InGa5Al2Sb8 (Cm)

The starting structure is that of GaSb (P6_3mc), with 1/8 of the Ga replaced by In and 1/4 of the Ga replaced by Al in one ordered arrangement.

Structure relaxed by PBEsol in the program VASP. Also run on that structure: rSCAN (VASP). Relaxed separately: the machine-learned potential PET-OMat-S+D3(BJ).

Computing times, on virtual CPUs of a shared server
Method | k-points | One run
PBEsol (VASP) | 6×4×6 | 3.7 min on 12 CPUs
rSCAN (VASP) | 6×4×6 | 6.9 min on 16 CPUs
PET-OMat-S+D3(BJ) | n/a | under 1 s on 1 CPU
One run is the wall time to compute the 16-atom cell from scratch, at fixed geometry with those k-points, plus any analysis of its bands, orbitals and charges, which differs between methods.

The crystal is monoclinic, Cm (No. 8), with a = 29.687 Å, b = 4.358 Å, c = 7.534 Å, β = 104.7°. Its sites are Al 2a (0.4998, 0, 0.167), 2a (0.2492, 0, 0.916); Ga 2a (0.3731, 0, 0.709), 2a (0.8737, 0, 0.205), 2a (0.6267, 0, 0.962), 2a (0.1263, 0, 0.457), 2a (0.7507, 0, 0.417); In 2a (0.9994, 0, 0.665); Sb 2a (0.2806, 0, 0.614), 2a (0.9019, 0, 0.569), 2a (0.7809, 0, 0.113), 2a (0.4058, 0, 0.073), 2a (0.5347, 0, 0.880), 2a (0.1559, 0, 0.822), 2a (0.0335, 0, 0.355), 2a (0.6580, 0, 0.325).

Property | PBEsol | PET-OMat-S+D3(BJ) | rSCAN
Band gap (eV) | 0.00 | n/a | 0.26
Formation energy (eV/atom) | −0.092 | −0.060 | n/a
Volume per atom (Å³) | 29.46 | 29.67 | n/a
Bulk modulus (GPa) | n/a | 50 | n/a

It has no band gap in PBEsol. Local-orbital PBE in the program CP2K has no result, as its relaxation didn't settle in 14 steps.

At 0 K, PET-OMat-S+D3(BJ) finds no imaginary vibration in a supercell of 32 atoms.